Magnetic moments of GdCo3Si2 (Imma)

The starting structure is that of ErCo3Si2 (Imma), with Er replaced by Gd.

Method
VASP relaxed the atoms and the lattice in PBE+U, with PBE PAW potentials (Si, Co, Gd), a 520 eV cutoff, Gaussian smearing of 0.1 eV, U = 6 eV on Gd f and 6×6×6 k-points along the computed cell's own vectors. The spins are collinear and spin–orbit coupling is left out, so no moment has an orbital part. An atom's moment is the part within a sphere round it, so the atoms' moments needn't add up to the cell's. In a test, a search of spin orders like the one below ended with antiparallel spins for three in four known antiferromagnets, and with parallel ones for seven in eight ferromagnets.

Computing times, on virtual CPUs of a shared Intel Xeon server
Method | k-points | Work | Runs | Total CPU time
PBE+U (VASP) | 6×6×6 | 1 cell of 12 atoms, relaxed | 4 | 2.9 h
A total includes any relaxation, mostly from another method's geometry, and further runs for band edges, spin states, other properties or references, whose cells and meshes can differ.

The PBE+U formation energy is against the pure elements, each relaxed by the same method, and has no fitted corrections. In a test on known compounds, such values lay typically 0.05 eV per atom from measured enthalpies, and over 0.18 in one case of ten. It doesn't show whether the crystal is stable against other compounds.

Structure
The crystal is orthorhombic (Imma). Its 12-atom cell in JSON:
{"lattice_angstrom": [[-3.436, 4.5595, 2.6363], [3.436, -4.5595, 2.6363], [3.436, 4.5595, -2.6363]], "species": ["Si", "Si", "Si", "Si", "Co", "Co", "Co", "Co", "Co", "Co", "Gd", "Gd"], "fractional": [[0.7152, 0.7954, 0.9198], [0.2848, 0.2046, 0.0802], [0.6244, 0.2046, 0.4198], [0.3756, 0.7954, 0.5802], [0.5, 0.0, 0.0], [0.5, 0.5, 0.5], [0.0, 0.2776, 0.2776], [0.5, 0.2776, 0.7776], [0.0, 0.7224, 0.7224], [0.5, 0.7224, 0.2224], [0.0325, 0.2825, 0.75], [0.9675, 0.7175, 0.25]]}

Spin moments in μB, in the same order of atoms:
PBE+U: 0.00 0.00 0.00 0.00 −0.09 −0.09 −0.07 −0.07 −0.07 −0.07 6.91 6.91

Results
Property | Method and value
Net spin moment of the 12-atom cell | PBE+U gives 14.03 μB
Formation energy | PBE+U gives −0.685 eV/atom
Volume | PBE+U gives 13.77 Å³ per atom

In PBE+U the state given has parallel spins, and no gap or one of under 0.1 eV. Its spins started with sizes of 2.5 μB on Co and 7 μB on Gd. The crystal was first relaxed from a start with the spin of Gd opposed to those of the 3d metals, and two other patterns of signs were then tried at that geometry. The first state is the one given. The nearest other had antiparallel spins that cancel, and lay 6 meV per atom of Gd above it. So small a difference leaves the true order open. The relaxation kept the symmetry of the atoms and their starting spins. Any distortions of under 0.02 Å were then averaged out.